Crystal record: Gd2Cu6P5 (I4/mmm)

The starting structure is that of Eu2Cu6P5 (I4/mmm), with Eu replaced by Gd.

Method
VASP relaxed the atoms and the lattice in PBE+U, with PBE PAW potentials (P, Cu, Gd), a 520 eV cutoff, Gaussian smearing of 0.1 eV, U = 6 eV on Gd f and 7×7×7 k-points along the computed cell's own vectors. The spins are collinear and spin–orbit coupling is left out, so no moment has an orbital part. An atom's moment is the part within a sphere round it, so the atoms' moments needn't add up to the cell's. In a test, a search of spin orders like the one below ended with antiparallel spins for three in four known antiferromagnets, and with parallel ones for seven in eight ferromagnets.

Computing times, on virtual CPUs of a shared Intel Xeon server
Method | k-points | Work | Runs | Total CPU time
PBE+U (VASP) | 7×7×7 | 1 cell of 13 atoms, relaxed | 10 | 37 h
A total includes any relaxation, mostly from another method's geometry, and further runs for band edges, spin states, other properties or references, whose cells and meshes can differ.

The PBE+U formation energy is against the pure elements, each relaxed by the same method, and has no fitted corrections. In a test on known compounds, such values lay typically 0.05 eV per atom from measured enthalpies, and over 0.18 in one case of ten. It doesn't show whether the crystal is stable against other compounds.

Structure
The crystal is tetragonal, I4/mmm (No. 139), with a = 3.830 Å, c = 27.627 Å. These and the sites are of the conventional cell, and the computed one has 13 atoms.

Element | Site | Position | Spin moment in PBE+U (μB)
P | 2b | 0, 0, 1/2 | −0.01
P | 4e | 0, 0, 0.1012 | −0.03
P | 4e | 0, 0, 0.1985 | −0.03
Cu | 8g | 0, 1/2, 0.0515 | −0.01
Cu | 4d | 0, 1/2, 1/4 | −0.02
Gd | 4e | 0, 0, 0.3490 | 6.90

Results
Property | Method and value
Net spin moment of the 13-atom cell | PBE+U gives 14.13 μB
Formation energy | PBE+U gives −0.523 eV/atom
Volume | PBE+U gives 15.59 Å³ per atom

In PBE+U the state given has parallel spins, and no gap or one of under 0.1 eV. Its spins started with sizes of 7 μB on Gd. The crystal was first relaxed from a start with parallel spins, and two other patterns of signs were then tried at that geometry. The first state is the one given. The nearest other had antiparallel spins that cancel, and lay 4 meV per atom of Gd above it. So small a difference leaves the true order open. The relaxation kept the symmetry of the atoms and their starting spins. Any distortions of under 0.02 Å were then averaged out.